Relaxed structures: Sc5Pt4Zn

In Sc5Pt4Zn, every Zn atom was replaced by Li, Mg or Hg. Each began in the structure of Sc5Pt4Zn, and the atoms and the lattice relaxed within its symmetry.

Sc5Pt4Zn (P4/mmm), relaxed in PBEsol (VASP):
{"group": "P4/mmm", "cell": {"a": 3.337, "c": 15.636}, "sites": [["Pt", "2h", 0.5, 0.5, 0.0984], ["Pt", "2h", 0.5, 0.5, 0.2977], ["Sc", "1a", 0, 0, 0], ["Sc", "2g", 0, 0, 0.1982], ["Sc", "2g", 0, 0, 0.3963], ["Zn", "1d", 0.5, 0.5, 0.5]]}

Sc5Pt4Li (P4/mmm), relaxed in PBEsol (VASP):
{"group": "P4/mmm", "cell": {"a": 3.345, "c": 15.888}, "sites": [["Li", "1d", 0.5, 0.5, 0.5], ["Pt", "2h", 0.5, 0.5, 0.0974], ["Pt", "2h", 0.5, 0.5, 0.2948], ["Sc", "1a", 0, 0, 0], ["Sc", "2g", 0, 0, 0.1948], ["Sc", "2g", 0, 0, 0.388]]}

Sc5Pt4Mg (P4/mmm), relaxed in PBEsol (VASP):
{"group": "P4/mmm", "cell": {"a": 3.371, "c": 15.96}, "sites": [["Mg", "1d", 0.5, 0.5, 0.5], ["Pt", "2h", 0.5, 0.5, 0.0956], ["Pt", "2h", 0.5, 0.5, 0.2898], ["Sc", "1a", 0, 0, 0], ["Sc", "2g", 0, 0, 0.1917], ["Sc", "2g", 0, 0, 0.382]]}

Sc5Pt4Hg (P4/mmm), relaxed in PBEsol (VASP):
{"group": "P4/mmm", "cell": {"a": 3.353, "c": 15.989}, "sites": [["Hg", "1d", 0.5, 0.5, 0.5], ["Pt", "2h", 0.5, 0.5, 0.0956], ["Pt", "2h", 0.5, 0.5, 0.2895], ["Sc", "1a", 0, 0, 0], ["Sc", "2g", 0, 0, 0.1929], ["Sc", "2g", 0, 0, 0.3857]]}

Sc5Pt4Mg (P4/mmm), held on the lattice of Sc5Pt4Zn, relaxed in r2SCAN (VASP):
{"group": "P4/mmm", "cell": {"a": 3.363, "c": 15.815}, "sites": [["Mg", "1d", 0.5, 0.5, 0.5], ["Pt", "2h", 0.5, 0.5, 0.0966], ["Pt", "2h", 0.5, 0.5, 0.2925], ["Sc", "1a", 0, 0, 0], ["Sc", "2g", 0, 0, 0.1936], ["Sc", "2g", 0, 0, 0.3854]]}

Sc5Pt4Mg (P4/mmm), held on the lattice of Sc5Pt4Zn, relaxed in PBEsol (VASP):
{"group": "P4/mmm", "cell": {"a": 3.337, "c": 15.637}, "sites": [["Mg", "1d", 0.5, 0.5, 0.5], ["Pt", "2h", 0.5, 0.5, 0.0966], ["Pt", "2h", 0.5, 0.5, 0.2922], ["Sc", "1a", 0, 0, 0], ["Sc", "2g", 0, 0, 0.1935], ["Sc", "2g", 0, 0, 0.3856]]}
